Relaxed structures: TiRuIrSn

In TiRuIrSn, a fraction x of the Ir atoms was replaced by Pt. Every composition used one cell of 12 atoms with 3 of these sites, and the atoms and the lattice relaxed.

TiRuIrSn (Imm2), relaxed in r2SCAN (our DFT code):
{"group": "Imm2", "cell": {"a": 4.228, "b": 4.23, "c": 6.967}, "sites": [["Ir", "2b", 0, 0.5, 0.25], ["Ru", "2b", 0, 0.5, 0.75], ["Sn", "2a", 0, 0, 0.5], ["Ti", "2a", 0, 0, 0]]}

TiRuIrSn (Imm2), relaxed in PBEsol (our DFT code):
{"group": "Imm2", "cell": {"a": 4.196, "b": 4.197, "c": 6.975}, "sites": [["Ir", "2b", 0, 0.5, 0.25], ["Ru", "2b", 0, 0.5, 0.75], ["Sn", "2a", 0, 0, 0.5], ["Ti", "2a", 0, 0, 0]]}

TiRuIrSn (Imm2), relaxed in SG4 (VASP):
{"group": "Imm2", "cell": {"a": 4.197, "b": 4.199, "c": 6.97}, "sites": [["Ir", "2b", 0, 0.5, 0.25], ["Ru", "2b", 0, 0.5, 0.75], ["Sn", "2a", 0, 0, 0.5], ["Ti", "2a", 0, 0, 0]]}

TiRuIrSn (Imm2), relaxed in r2SCAN+D3(BJ)-ATM (our DFT code):
{"group": "Imm2", "cell": {"a": 4.218, "b": 4.22, "c": 6.95}, "sites": [["Ir", "2b", 0, 0.5, 0.25], ["Ru", "2b", 0, 0.5, 0.75], ["Sn", "2a", 0, 0, 0.5], ["Ti", "2a", 0, 0, 0]]}

TiRuIrSn (Imm2), relaxed in HSE06 (our DFT code):
{"group": "Imm2", "cell": {"a": 4.221, "b": 4.221, "c": 6.907}, "sites": [["Ir", "2b", 0, 0.5, 0.2499], ["Ru", "2b", 0, 0.5, 0.7501], ["Sn", "2a", 0, 0, 0.5], ["Ti", "2a", 0, 0, 0]]}

Ti3Ru3Ir2PtSn3 (Imm2), relaxed in PBEsol (our DFT code):
{"group": "Imm2", "cell": {"a": 4.157, "b": 12.462, "c": 7.16}, "sites": [["Ir", "4d", 0, 0.1681, 0.2506], ["Pt", "2b", 0, 0.5, 0.249], ["Ru", "2b", 0, 0.5, 0.7484], ["Ru", "4d", 0, 0.165, 0.7512], ["Sn", "2a", 0, 0, 0.4966], ["Sn", "4d", 0, 0.3331, 0.5019], ["Ti", "2a", 0, 0, 0.0108], ["Ti", "4d", 0, 0.3316, 0.9938]]}

Ti3Ru3Ir2PtSn3 (Imm2), relaxed in SG4 (VASP):
{"group": "Imm2", "cell": {"a": 4.157, "b": 12.464, "c": 7.156}, "sites": [["Ir", "4d", 0, 0.1682, 0.2505], ["Pt", "2b", 0, 0.5, 0.2491], ["Ru", "2b", 0, 0.5, 0.7484], ["Ru", "4d", 0, 0.1648, 0.7511], ["Sn", "2a", 0, 0, 0.4964], ["Sn", "4d", 0, 0.333, 0.502], ["Ti", "2a", 0, 0, 0.0103], ["Ti", "4d", 0, 0.3318, 0.9942]]}

Ti3Ru3Ir2PtSn3 (Imm2), relaxed in r2SCAN+D3(BJ)-ATM (our DFT code):
{"group": "Imm2", "cell": {"a": 4.179, "b": 12.529, "c": 7.136}, "sites": [["Ir", "4d", 0, 0.1682, 0.2506], ["Pt", "2b", 0, 0.5, 0.249], ["Ru", "2b", 0, 0.5, 0.7482], ["Ru", "4d", 0, 0.1648, 0.7511], ["Sn", "2a", 0, 0, 0.496], ["Sn", "4d", 0, 0.3329, 0.5021], ["Ti", "2a", 0, 0, 0.0099], ["Ti", "4d", 0, 0.3317, 0.9945]]}

Ti3Ru3Ir2PtSn3 (Imm2), relaxed in HSE06 (our DFT code):
{"group": "Imm2", "cell": {"a": 4.184, "b": 12.539, "c": 7.089}, "sites": [["Ir", "4d", 0, 0.1681, 0.2501], ["Pt", "2b", 0, 0.5, 0.25], ["Ru", "2b", 0, 0.5, 0.7476], ["Ru", "4d", 0, 0.1647, 0.7513], ["Sn", "2a", 0, 0, 0.4959], ["Sn", "4d", 0, 0.3326, 0.5022], ["Ti", "2a", 0, 0, 0.0099], ["Ti", "4d", 0, 0.3318, 0.9947]]}

Ti3Ru3IrPt2Sn3 (Imm2), relaxed in PBEsol (our DFT code):
{"group": "Imm2", "cell": {"a": 4.12, "b": 12.347, "c": 7.332}, "sites": [["Ir", "2b", 0, 0.5, 0.7478], ["Pt", "4d", 0, 0.1645, 0.751], ["Ru", "2b", 0, 0.5, 0.2475], ["Ru", "4d", 0, 0.1687, 0.2508], ["Sn", "2a", 0, 0, 0.4953], ["Sn", "4d", 0, 0.3332, 0.5021], ["Ti", "2a", 0, 0, 0.0115], ["Ti", "4d", 0, 0.3351, 0.995]]}

TiRuPtSn (Imm2), relaxed in r2SCAN (our DFT code):
{"group": "Imm2", "cell": {"a": 4.117, "b": 4.117, "c": 7.493}, "sites": [["Pt", "2b", 0, 0.5, 0.25], ["Ru", "2b", 0, 0.5, 0.7499], ["Sn", "2a", 0, 0, 0.5], ["Ti", "2a", 0, 0, 0.0001]]}

TiRuPtSn (Imm2), relaxed in PBEsol (our DFT code):
{"group": "Imm2", "cell": {"a": 4.084, "b": 4.084, "c": 7.493}, "sites": [["Pt", "2b", 0, 0.5, 0.25], ["Ru", "2b", 0, 0.5, 0.75], ["Sn", "2a", 0, 0, 0.5], ["Ti", "2a", 0, 0, 0.9999]]}

TiRuPtSn (Imm2), relaxed in SG4 (VASP):
{"group": "Imm2", "cell": {"a": 4.083, "b": 4.083, "c": 7.492}, "sites": [["Pt", "2b", 0, 0.5, 0.25], ["Ru", "2b", 0, 0.5, 0.75], ["Sn", "2a", 0, 0, 0.5], ["Ti", "2a", 0, 0, 0.9999]]}

TiRuPtSn (Imm2), relaxed in HSE06 (our DFT code):
{"group": "Imm2", "cell": {"a": 4.113, "b": 4.114, "c": 7.421}, "sites": [["Pt", "2b", 0, 0.5, 0.2501], ["Ru", "2b", 0, 0.5, 0.7499], ["Sn", "2a", 0, 0, 0.5], ["Ti", "2a", 0, 0, 0.0001]]}
